Crystal record: TiRe12Mn4Ru12 (I-43m)

The starting structure is that of Re24Ti5 (I-43m), with the Ti on one of its sites replaced by Mn, and the Re on one of its sites replaced by Ru.

VASP relaxed the atoms and the lattice in PBE, with PBE PAW potentials (Ti_pv, Mn_pv, Ru_pv, Re), a 520 eV cutoff, Gaussian smearing of 0.1 eV and 4×4×4 k-points along the computed cell's own vectors. The spins are collinear and spin–orbit coupling is left out, so no moment has an orbital part. An atom's moment is the part within a sphere round it, so the atoms' moments needn't add up to the cell's. In a test, such moments on V to Ni lay typically 0.2 to 0.4 μB from measured ordered moments. In a test, a search of spin orders like the one below ended with antiparallel spins for three in four known antiferromagnets, and with parallel ones for seven in eight ferromagnets.

Computing times, on virtual CPUs of a shared server
Method | k-points | Work | Runs | Total CPU time
PBE (VASP) | 4×4×4 | 1 cell of 29 atoms, relaxed | 6 | 9.4 h
A total includes any relaxation, mostly from another method's geometry, and further runs for band edges, spin states, other properties or references, whose cells and meshes can differ.

The PBE formation energy is against the pure elements, each relaxed by the same method, and has no fitted corrections. In a test on known compounds, such values lay typically 0.05 eV per atom from measured enthalpies, and over 0.18 in one case of ten. It doesn't show whether the crystal is stable against other compounds.

The crystal is cubic (I-43m). Its 29-atom cell in fractional coordinates:
a, b, c = 8.231, 8.231, 8.231 Å; α, β, γ = 109.47°, 109.47°, 109.47°
Ti 0 0 0
Mn 0 0 0.6456
Mn 0.6456 0 0
Mn 0 0.6456 0
Mn 0.3544 0.3544 0.3544
Ru 0.3137 0.3137 0.7127
Ru 0.399 0.6863 0
Ru 0.6863 0.399 0
Ru 0.601 0.2873 0.601
Ru 0.399 0 0.6863
Ru 0 0.399 0.6863
Ru 0.2873 0.601 0.601
Ru 0.7127 0.3137 0.3137
Ru 0.3137 0.7127 0.3137
Ru 0.6863 0 0.399
Ru 0 0.6863 0.399
Ru 0.601 0.601 0.2873
Re 0.8064 0.8064 0.1833
Re 0.3769 0.1936 0
Re 0.1936 0.3769 0
Re 0.6231 0.8167 0.6231
Re 0.3769 0 0.1936
Re 0 0.3769 0.1936
Re 0.8167 0.6231 0.6231
Re 0.1833 0.8064 0.8064
Re 0.8064 0.1833 0.8064
Re 0.1936 0 0.3769
Re 0 0.1936 0.3769
Re 0.6231 0.6231 0.8167

Spin moments in μB, in the same order of atoms:
PBE: 0.00 3.45 3.45 −3.45 −3.45 0.05 0.05 −0.05 0.01 −0.01 −0.05 −0.05 0.05 0.01 −0.01 0.05 −0.05 −0.02 −0.02 0.02 −0.02 0.02 0.02 0.02 −0.02 −0.02 0.02 −0.02 0.02

Net spin moment of the 29-atom cell: PBE gives 0.00 μB
Formation energy: PBE gives −0.017 eV/atom
Volume: PBE gives 14.80 Å³ per atom

In PBE the state given has antiparallel spins that cancel, and no gap or one of under 0.1 eV. Its spins started with sizes of 4 μB on Mn. The crystal was first relaxed from a start with parallel spins, and two other patterns of signs were then tried at that geometry. The lower lay 18 meV per atom of Mn below the first state, so it was relaxed in its turn and is the one given. The first had parallel spins, with a net moment of 15.56 μB for this cell. An order that wasn't tried may lie lower. The relaxation kept the symmetry of the atoms and their starting spins. Any distortions of under 0.02 Å were then averaged out.